Crystal record: CPb3 (P-4m2)

This crystal was modelled from GeSi3 (P-4m2; itself made from Si by substitution) by replacing Ge by C, then replacing Si by Pb.

The geometry is from PBEsol (VASP, 520 eV cutoff) under symmetry constraints. Values from the machine-learned potential PET-OMat-S follow a separate relaxation.

Computing times, on virtual CPUs of a shared server
Method | k-points | One run
PBEsol (VASP) | 9×9×6 | 2.5 min on 1 CPU
r2SCAN (VASP) | 9×9×6 | 4.6 min on 1 CPU
PET-OMat-S | n/a | under 1 s on 1 CPU
One run is the wall time to compute the 4-atom cell from scratch, at fixed geometry with those k-points, plus any analysis of its bands, orbitals and charges, which differs between methods.

The cell's proportions changed by 62% as it relaxed. The density of states is a broadened average over interpolated bands, and can be 20% or more from the value at the Fermi level itself. The formation energy's elemental references include diamond-cubic C. The Fermi velocity is from interpolated bands, which at times puts it 10 to 20% too low.

The crystal is tetragonal (P-4m2). Its primitive cell in extended XYZ format, in Å:
4
Lattice="3.5618 0 0 0 3.5618 0 0 0 8.4788" pbc="T T T"
Pb 1.781 1.781 4.239
Pb 1.781 0 1.404
Pb 0 1.781 7.075
C 0 0 0

At 0 K, PET-OMat-S finds almost no stiffness against one strain. In PBEsol it is unstable against its elements.

Property | PBEsol | PET-OMat-S
Formation energy (eV/atom) | 0.878 | 0.821
Volume per atom (Å³) | 26.89 | 28.59
Density of states at E_F (states/eV per atom) | 0.50 | n/a
Mean Fermi velocity (10⁵ m/s) | 6.4 | n/a

It has no band gap in PBEsol.